LaYRu2CSi2 (Cm)

LaYRu2CSi2 was modelled from Y2Fe2CSi2 (C2/m) by replacing 50% of the Y by La in an ordered pattern, then replacing Fe by Ru.

r2SCAN: meta-GGA DFT (our DFT code), gave the structure
HSE06: hybrid DFT (our DFT code), relaxed for itself
PBEsol: plane-wave DFT (our DFT code), relaxed for itself
PET-OMat-S: machine-learned potential, relaxed for itself

Computing times, on virtual CPUs of a shared AMD EPYC server
Method | k-points | One run
r2SCAN (our DFT code) | 10×10×7 | 2.7 min on 1 CPU
r2SCAN (VASP) | 10×10×7 | not given
PBEsol (our DFT code) | 10×10×7 | 1.9 min on 1 CPU
r2SCAN (our DFT code, second run) | 10×10×7 | 1.8 min on 1 CPU
HSE12 (our DFT code) | 8×8×6 | 2.5 min on 6 CPUs
HSE06 (our DFT code) | 8×8×6 | 83 s on 6 CPUs
PET-OMat-S | n/a | under 1 s on 1 CPU
One run is the wall time to compute the 7-atom cell from scratch, at fixed geometry with those k-points, plus any analysis of its bands, orbitals and charges, which differs between methods.

The formation energy's elemental references include diamond-cubic C. HSE06 tends to make a metal's bands too wide and its moments too large, so a GGA is often nearer to measurement. The density of states is a broadened average over interpolated bands, and can be 20% or more from the value at the Fermi level itself.

data_LaYRu2CSi2
_symmetry_space_group_name_H-M 'Cm'
_symmetry_Int_Tables_number 8
_cell_length_a 11.144
_cell_length_b 4.104
_cell_length_c 7.052
_cell_angle_alpha 90
_cell_angle_beta 128.99
_cell_angle_gamma 90
loop_
_atom_site_label
_atom_site_fract_x
_atom_site_fract_y
_atom_site_fract_z
C1 0.0045 0 0.0149
Si1 0.1641 0 0.7165
Si2 0.8349 0 0.277
Ru1 0.2017 0 0.0956
Ru2 0.7993 0 0.9053
La1 0.4366 0 0.6969
Y1 0.559 0 0.2939

Method | Formation energy (eV/atom) | Volume per atom (Å³) | Bulk modulus (GPa) | Density of states at E_F (states/eV per atom)
r2SCAN | −0.817 | 17.91 | n/a | 0.40
HSE06 | −0.856 | 17.62 | n/a | 0.27
PBEsol | −0.756 | 17.34 | n/a | 0.44
PET-OMat-S | −0.745 | 17.87 | 109 | n/a

It has no band gap in r2SCAN. It has none in HSE12 or HSE06 either.

At 0 K, PET-OMat-S finds no imaginary vibration at the zone centre.